Relaxed structures: HfSiC2

In HfSiC2, every Hf atom was replaced by Ti or Zr. Each began in the structure of HfSiC2, and the atoms and the lattice relaxed within its symmetry.

HfSiC2 (P63mc), relaxed in AM05 (Quantum ESPRESSO):
{"group": "P6_3mc", "cell": {"a": 3.289, "c": 11.136}, "sites": [["C", "2a", 0, 0, 0.0164], ["C", "2b", "1/3", "2/3", 0.2373], ["Hf", "2b", "1/3", "2/3", 0.4359], ["Si", "2a", 0, 0, 0.1864]]}

HfSiC2 (P63mc), relaxed in r2SCAN (GPAW):
{"group": "P6_3mc", "cell": {"a": 3.304, "c": 11.133}, "sites": [["C", "2a", 0, 0, 0.0158], ["C", "2b", "1/3", "2/3", 0.2377], ["Hf", "2b", "1/3", "2/3", 0.4367], ["Si", "2a", 0, 0, 0.1858]]}

TiSiC2 (P63mc), relaxed in AM05 (Quantum ESPRESSO):
{"group": "P6_3mc", "cell": {"a": 3.172, "c": 10.648}, "sites": [["C", "2a", 0, 0, 0.0096], ["C", "2b", "1/3", "2/3", 0.242], ["Si", "2a", 0, 0, 0.1885], ["Ti", "2b", "1/3", "2/3", 0.4359]]}

TiSiC2 (P63mc), relaxed in PBE (SIESTA):
{"group": "P6_3mc", "cell": {"a": 3.205, "c": 10.757}, "sites": [["C", "2a", 0, 0, 0.0093], ["C", "2b", "1/3", "2/3", 0.2423], ["Si", "2a", 0, 0, 0.1882], ["Ti", "2b", "1/3", "2/3", 0.4362]]}

ZrSiC2 (P63mc), relaxed in AM05 (Quantum ESPRESSO):
{"group": "P6_3mc", "cell": {"a": 3.286, "c": 11.235}, "sites": [["C", "2a", 0, 0, 0.0177], ["C", "2b", "1/3", "2/3", 0.2362], ["Si", "2a", 0, 0, 0.1868], ["Zr", "2b", "1/3", "2/3", 0.4353]]}

ZrSiC2 (P63mc), relaxed in PBE (SIESTA):
{"group": "P6_3mc", "cell": {"a": 3.325, "c": 11.313}, "sites": [["C", "2a", 0, 0, 0.017], ["C", "2b", "1/3", "2/3", 0.2369], ["Si", "2a", 0, 0, 0.1864], ["Zr", "2b", "1/3", "2/3", 0.4358]]}

TiSiC2 (P63mc), held on the lattice of HfSiC2, relaxed in AM05 (Quantum ESPRESSO):
{"group": "P6_3mc", "cell": {"a": 3.289, "c": 11.136}, "sites": [["C", "2a", 0, 0, 0.0088], ["C", "2b", "1/3", "2/3", 0.2424], ["Si", "2a", 0, 0, 0.1875], ["Ti", "2b", "1/3", "2/3", 0.4373]]}

TiSiC2 (P63mc), held on the lattice of HfSiC2, relaxed in r2SCAN (GPAW):
{"group": "P6_3mc", "cell": {"a": 3.304, "c": 11.133}, "sites": [["C", "2a", 0, 0, 0.0089], ["C", "2b", "1/3", "2/3", 0.2422], ["Si", "2a", 0, 0, 0.1871], ["Ti", "2b", "1/3", "2/3", 0.4378]]}

TiSiC2 (P63mc), held on the lattice of HfSiC2, relaxed in PBE (SIESTA):
{"group": "P6_3mc", "cell": {"a": 3.318, "c": 11.199}, "sites": [["C", "2a", 0, 0, 0.0085], ["C", "2b", "1/3", "2/3", 0.2428], ["Si", "2a", 0, 0, 0.1873], ["Ti", "2b", "1/3", "2/3", 0.4374]]}
